Relaxed structures: In5SnSb3Te

In In5SnSb3Te, one In atom in 15 (site 5 of 5) was replaced by Mg or Ge. All runs used one cell of 30 atoms, in which the atoms and the lattice relaxed.

In5SnSb3Te (P1), relaxed in r2SCAN+D3(BJ):
30
Lattice="-0.0017 -7.3124 7.3167 -0.0003 -7.3573 -7.317 9.829 -7.332 0.0038" pbc="T T T"
In 9.822 -14.674 -7.291
In 6.428 -11.7 -5.821
Sn 1.608 -6.573 -5.174
In 3.195 -8.743 -4.477
Sb 1.609 -10.963 -3.709
Sb 8.162 -10.961 -3.706
In 3.183 -13.229 -3.085
In 9.736 -13.227 -3.083
Sb 8.074 -15.363 -2.247
Sb 4.798 -8.029 -2.248
In 9.806 -17.476 -1.558
In 6.531 -10.143 -1.559
Te 8.112 -19.735 -0.797
Te 4.837 -12.401 -0.798
Te 1.561 -5.067 -0.799
In 6.545 -14.652 0.024
In 3.269 -7.318 0.023
Sb 4.847 -16.821 0.666
Sb 1.571 -9.487 0.665
Sb 8.125 -9.485 0.667
In 3.15 -11.678 1.494
In 9.704 -11.676 1.497
Sn 8.159 -13.883 2.145
Sn 4.883 -6.549 2.144
In 9.746 -16.054 2.843
In 6.471 -8.72 2.842
Sb 4.884 -10.939 3.609
In 6.459 -13.205 4.233
Sb 1.521 -8.008 5.068
In 3.253 -10.121 5.757

Mg substituting for In (site 5 of 5) in In5SnSb3Te (P1), 1 in 15, relaxed in r2SCAN:
30
Lattice="-0.0098 -7.3433 7.3639 0.005 -7.4002 -7.376 9.8111 -7.367 -0.0113" pbc="T T T"
In 9.812 -14.759 -7.354
In 6.414 -11.756 -5.882
Sn 1.624 -6.592 -5.21
In 3.175 -8.83 -4.533
Sb 8.163 -10.994 -3.762
Sb 1.564 -10.994 -3.711
In 3.164 -13.253 -3.142
In 9.695 -13.31 -3.124
Sb 8.111 -15.48 -2.263
Sb 4.772 -8.08 -2.287
Mg 9.71 -17.687 -1.564
In 6.532 -10.19 -1.586
Te 8.064 -19.885 -0.81
Te 4.808 -12.438 -0.813
Te 1.567 -5.096 -0.825
In 6.558 -14.686 -0.054
In 3.257 -7.385 0.024
Sb 4.855 -16.868 0.646
Sb 1.519 -9.533 0.605
Sb 8.112 -9.545 0.676
In 3.119 -11.67 1.503
In 9.731 -11.741 1.497
Sn 8.14 -13.95 2.134
Sn 4.867 -6.577 2.153
In 9.776 -16.122 2.824
In 6.488 -8.732 2.885
Sb 4.891 -10.98 3.621
In 6.443 -13.285 4.256
Sb 1.522 -8.024 5.104
In 3.257 -10.163 5.786

Mg substituting for In (site 5 of 5) in In5SnSb3Te (P1), 1 in 15, relaxed in PBEsol:
30
Lattice="-0.0175 -7.3087 7.3184 0.0077 -7.367 -7.3322 9.7361 -7.3297 -0.019" pbc="T T T"
In 9.731 -14.689 -7.313
In 6.368 -11.697 -5.851
Sn 1.622 -6.555 -5.18
In 3.154 -8.792 -4.516
Sb 1.557 -10.942 -3.689
Sb 8.109 -10.942 -3.744
In 3.141 -13.194 -3.118
In 9.626 -13.248 -3.108
Sb 8.047 -15.403 -2.251
Sb 4.728 -8.041 -2.279
Mg 9.62 -17.617 -1.567
In 6.477 -10.143 -1.584
Te 7.988 -19.802 -0.807
Te 4.764 -12.374 -0.813
Te 1.554 -5.07 -0.825
In 6.494 -14.604 -0.062
In 3.224 -7.338 0.018
Sb 4.817 -16.784 0.632
Sb 1.502 -9.482 0.59
Sb 8.051 -9.504 0.667
In 9.663 -11.689 1.475
In 3.096 -11.607 1.484
Sn 8.078 -13.884 2.115
Sn 4.832 -6.544 2.139
In 9.699 -16.052 2.797
In 6.439 -8.694 2.86
Sb 4.856 -10.928 3.595
In 6.389 -13.227 4.229
Sb 1.498 -7.982 5.075
In 3.22 -10.116 5.743

Mg substituting for In (site 5 of 5) in In5SnSb3Te (P1), 1 in 15, relaxed in r2SCAN+D3(BJ):
30
Lattice="-0.0112 -7.305 7.3249 0.0023 -7.3611 -7.3366 9.7561 -7.3256 -0.0101" pbc="T T T"
In 9.752 -14.677 -7.311
In 6.377 -11.691 -5.849
Sn 1.616 -6.553 -5.183
In 3.154 -8.782 -4.51
Sb 1.552 -10.934 -3.687
Sb 8.119 -10.937 -3.74
In 3.143 -13.184 -3.123
In 9.641 -13.242 -3.104
Sb 4.741 -8.037 -2.274
Sb 8.064 -15.399 -2.246
Mg 9.648 -17.597 -1.554
In 6.493 -10.135 -1.578
Te 8.013 -19.779 -0.804
Te 4.776 -12.37 -0.809
Te 1.557 -5.068 -0.822
In 6.515 -14.602 -0.051
In 3.234 -7.342 0.026
Sb 4.825 -16.777 0.641
Sb 1.505 -9.482 0.595
Sb 8.067 -9.495 0.673
In 9.678 -11.678 1.491
In 3.102 -11.604 1.495
Sn 8.093 -13.875 2.124
Sn 4.84 -6.54 2.142
In 9.719 -16.037 2.809
In 6.454 -8.682 2.87
Sb 4.866 -10.921 3.601
In 6.406 -13.217 4.236
Sb 1.51 -7.981 5.078
In 3.236 -10.11 5.753

Ge substituting for In (site 5 of 5) in In5SnSb3Te (P1), 1 in 15, relaxed in r2SCAN:
30
Lattice="-0.0519 -7.3697 7.3455 -0.019 -7.3849 -7.3156 9.8412 -7.3283 -0.0024" pbc="T T T"
In 6.396 -11.767 -5.826
Sn 1.591 -6.563 -5.21
In 3.191 -8.725 -4.488
Sb 8.156 -11 -3.718
Sb 1.549 -10.913 -3.613
In 9.768 -13.254 -3.067
In 3.096 -13.244 -3.042
Sb 8.161 -15.474 -2.227
Sb 4.8 -8.049 -2.247
In 6.524 -10.183 -1.556
Ge 9.755 -17.586 -1.52
Te 8.032 -19.81 -0.78
Te 4.84 -12.471 -0.795
Te 1.557 -5.049 -0.759
In 6.562 -14.752 0.036
In 3.26 -7.33 0.02
In 9.803 -7.327 0.005
Sb 1.505 -9.508 0.575
Sb 4.808 -16.901 0.687
Sb 8.105 -9.501 0.683
In 3.089 -11.716 1.452
In 9.688 -11.685 1.563
Sn 8.139 -13.922 2.174
Sn 4.846 -6.584 2.198
In 9.699 -16.14 2.823
In 6.464 -8.767 2.894
Sb 4.821 -10.987 3.604
In 6.398 -13.266 4.25
Sb 1.461 -8.049 5.066
In 3.209 -10.156 5.776

Ge substituting for In (site 5 of 5) in In5SnSb3Te (P1), 1 in 15, relaxed in PBEsol:
30
Lattice="-0.0479 -7.3203 7.3 -0.0172 -7.3395 -7.2743 9.7874 -7.2849 -0.0031" pbc="T T T"
In 6.375 -11.692 -5.799
Sn 1.585 -6.521 -5.181
In 3.176 -8.672 -4.459
Sb 8.115 -10.941 -3.692
Sb 1.546 -10.848 -3.592
In 3.087 -13.163 -3.025
In 9.72 -13.181 -3.04
Sb 8.107 -15.379 -2.21
Sb 4.773 -7.996 -2.231
Ge 9.698 -17.48 -1.514
In 6.482 -10.126 -1.548
Te 8.006 -19.665 -0.789
Te 4.814 -12.396 -0.795
Te 1.546 -5.018 -0.754
In 6.514 -14.653 0.037
In 3.232 -7.278 0.018
In 9.745 -7.272 -0.002
Sb 1.499 -9.454 0.57
Sb 4.78 -16.798 0.682
Sb 8.063 -9.439 0.674
In 3.088 -11.641 1.437
In 9.646 -11.608 1.546
Sn 8.104 -13.835 2.155
Sn 4.827 -6.544 2.18
In 9.651 -16.049 2.801
In 6.436 -8.717 2.875
Sb 4.8 -10.918 3.582
In 6.373 -13.18 4.224
Sb 1.452 -7.996 5.029
In 3.187 -10.094 5.74

Ge substituting for In (site 5 of 5) in In5SnSb3Te (P1), 1 in 15, relaxed in r2SCAN+D3(BJ):
30
Lattice="-0.0551 -7.3319 7.3066 -0.0195 -7.3443 -7.2741 9.7887 -7.2867 -0.003" pbc="T T T"
In 6.36 -11.706 -5.788
Sn 1.585 -6.52 -5.186
In 3.175 -8.674 -4.47
Sb 8.116 -10.94 -3.697
Sb 1.544 -10.85 -3.594
In 3.071 -13.174 -3.02
In 9.721 -13.181 -3.049
Sb 8.116 -15.385 -2.213
Sb 4.769 -8.007 -2.234
Ge 9.699 -17.491 -1.511
In 6.487 -10.129 -1.549
Te 7.975 -19.711 -0.769
Te 4.813 -12.405 -0.791
Te 1.547 -5.018 -0.753
In 6.524 -14.668 0.038
In 3.242 -7.282 0.022
In 9.743 -7.285 0.007
Sb 1.498 -9.452 0.57
Sb 4.783 -16.812 0.683
Sb 8.059 -9.452 0.68
In 3.074 -11.647 1.442
In 9.638 -11.621 1.557
Sn 8.096 -13.845 2.164
Sn 4.817 -6.55 2.194
In 9.646 -16.055 2.805
In 6.429 -8.721 2.881
Sb 4.794 -10.931 3.586
In 6.36 -13.201 4.229
Sb 1.444 -8.007 5.042
In 3.187 -10.102 5.744
